Relaxed structures: BaCo2B2

Films of BaCo2B2 were cut with (100) or (101) faces. Each has the bulk's composition, and bare surfaces. Indices refer to the conventional cell of the ordered crystal (I4/mmm). The in-plane lattice was held at the bulk's, and all atoms relaxed.

The (100) surface of BaCo2B2 (I4/mmm), 12.6 Å film, relaxed in r2SCAN:
35
Lattice="3.6243 0 0 0 11.3654 0 0 0 23.8069" pbc="T T F"
Ba 1.812 5.683 6.2
B 1.812 2.429 6.523
B 1.812 8.936 6.523
Co 0 2.977 6.656
Co 0 8.388 6.656
Ba 0 0 7.868
Co 1.812 2.985 8.355
B 0 3.699 8.388
B 0 7.667 8.388
Co 1.812 8.381 8.355
B 1.812 2.071 10.08
Co 0 2.81 10.106
Ba 1.812 5.683 10.118
Co 0 8.556 10.106
B 1.812 9.294 10.08
Ba 0 0 11.903
Co 1.812 2.785 11.903
B 0 3.503 11.903
B 0 7.862 11.903
Co 1.812 8.58 11.903
B 1.812 2.071 13.727
Co 0 2.81 13.701
Ba 1.812 5.683 13.689
Co 0 8.556 13.701
B 1.812 9.294 13.727
B 0 3.699 15.419
B 0 7.667 15.419
Co 1.812 2.985 15.452
Co 1.812 8.381 15.452
Ba 0 0 15.939
Co 0 2.977 17.151
Co 0 8.388 17.151
B 1.812 2.429 17.284
B 1.812 8.936 17.284
Ba 1.812 5.683 17.607

The (100) surface of BaCo2B2 (I4/mmm), 12.6 Å film, relaxed in PBEsol:
35
Lattice="3.6023 0 0 0 11.1873 0 0 0 23.8069" pbc="T T F"
Ba 1.801 5.594 6.255
B 1.801 2.373 6.548
B 1.801 8.814 6.548
Co 0 2.941 6.67
Co 0 8.246 6.67
Ba 0 0 7.923
Co 1.801 2.934 8.375
B 0 3.668 8.404
B 0 7.52 8.404
Co 1.801 8.254 8.375
B 1.801 2.007 10.089
Co 0 2.762 10.114
Ba 1.801 5.594 10.139
Co 0 8.425 10.114
B 1.801 9.18 10.089
Ba 0 0 11.903
Co 1.801 2.74 11.903
B 0 3.471 11.903
B 0 7.716 11.903
Co 1.801 8.448 11.903
B 1.801 2.007 13.718
Co 0 2.762 13.693
Ba 1.801 5.594 13.668
Co 0 8.425 13.693
B 1.801 9.18 13.718
Co 1.801 2.934 15.432
B 0 3.668 15.403
B 0 7.52 15.403
Co 1.801 8.254 15.432
Ba 0 0 15.884
Co 0 2.941 17.137
Co 0 8.246 17.137
B 1.801 2.373 17.259
B 1.801 8.814 17.259
Ba 1.801 5.594 17.552

The (100) surface of BaCo2B2 (I4/mmm), 12.6 Å film, relaxed in r2SCAN+rVV10:
35
Lattice="3.6131 0 0 0 11.3043 0 0 0 23.8069" pbc="T T F"
Ba 1.807 5.652 6.221
B 1.807 2.4 6.533
B 1.807 8.904 6.533
Co 0 2.959 6.662
Co 0 8.346 6.662
Ba 0 0 7.906
Co 1.807 2.966 8.361
B 0 3.688 8.392
B 0 7.616 8.392
Co 1.807 8.339 8.361
B 1.807 2.048 10.082
Co 0 2.795 10.109
Ba 1.807 5.652 10.132
Co 0 8.51 10.109
B 1.807 9.256 10.082
Ba 0 0 11.903
Co 1.807 2.768 11.903
B 0 3.493 11.903
B 0 7.811 11.903
Co 1.807 8.536 11.903
B 1.807 2.048 13.725
Co 0 2.795 13.698
Ba 1.807 5.652 13.675
Co 0 8.51 13.698
B 1.807 9.256 13.725
Co 1.807 2.966 15.446
B 0 3.688 15.415
B 0 7.616 15.415
Co 1.807 8.339 15.446
Ba 0 0 15.901
Co 0 2.959 17.145
Co 0 8.346 17.145
B 1.807 2.4 17.274
B 1.807 8.904 17.274
Ba 1.807 5.652 17.586

The (101) surface of BaCo2B2 (I4/mmm), 13.7 Å film, relaxed in r2SCAN:
20
Lattice="6.2338 0.0153 0 -1.0621 3.4651 0 0 0 25.4542" pbc="T T F"
B 1.051 2.217 6.6
Co 2.048 0.628 6.887
Ba 4.221 3.189 7.253
Co 1.06 2.22 8.513
B 2.235 0.685 8.754
B -0.252 1.818 9.898
Co 0.946 0.29 10.149
Ba 3.055 2.832 10.991
Co -0.108 1.862 11.853
B 1.077 0.33 12.078
B 4.971 1.524 13.376
Co 5.094 3.457 13.601
Ba 1.931 2.487 14.463
Co 5.102 1.564 15.306
B 0.067 0.02 15.556
B 3.813 1.169 16.7
Co 3.926 3.099 16.941
Ba 0.765 2.13 18.202
Co 4.001 1.226 18.567
B 3.935 3.101 18.855

The (101) surface of BaCo2B2 (I4/mmm), 13.7 Å film, relaxed in PBEsol:
20
Lattice="6.1463 0 0 -1.0556 3.4442 0 0 0 25.4542" pbc="T T F"
B 1.06 2.209 6.629
Co 2.067 0.633 6.915
Ba 4.186 3.167 7.313
Co 1.064 2.21 8.539
B 2.252 0.69 8.786
B -0.262 1.803 9.907
Co 0.947 0.29 10.162
Ba 3.012 2.807 11.009
Co -0.106 1.851 11.858
B 1.087 0.333 12.089
B 4.871 1.493 13.365
Co 5.009 3.419 13.596
Ba 1.891 2.463 14.445
Co 5.012 1.536 15.292
B 0.075 0.023 15.547
B 3.706 1.136 16.668
Co 3.839 3.061 16.915
Ba 0.717 2.104 18.142
Co 3.892 1.193 18.54
B 3.843 3.062 18.826

The (101) surface of BaCo2B2 (I4/mmm), 13.7 Å film, relaxed in r2SCAN+rVV10:
20
Lattice="6.2027 0.0117 0 -1.0588 3.4545 0 0 0 25.4542" pbc="T T F"
B 1.039 2.208 6.609
Co 2.042 0.626 6.897
Ba 4.196 3.176 7.279
Co 1.054 2.213 8.522
B 2.236 0.685 8.765
B -0.261 1.809 9.902
Co 0.942 0.289 10.154
Ba 3.036 2.82 11.002
Co -0.109 1.856 11.855
B 1.081 0.331 12.081
B 4.936 1.513 13.373
Co 5.067 3.442 13.599
Ba 1.922 2.479 14.452
Co 5.075 1.555 15.301
B 0.075 0.023 15.552
B 3.781 1.159 16.69
Co 3.904 3.086 16.932
Ba 0.762 2.123 18.176
Co 3.974 1.218 18.558
B 3.919 3.091 18.845
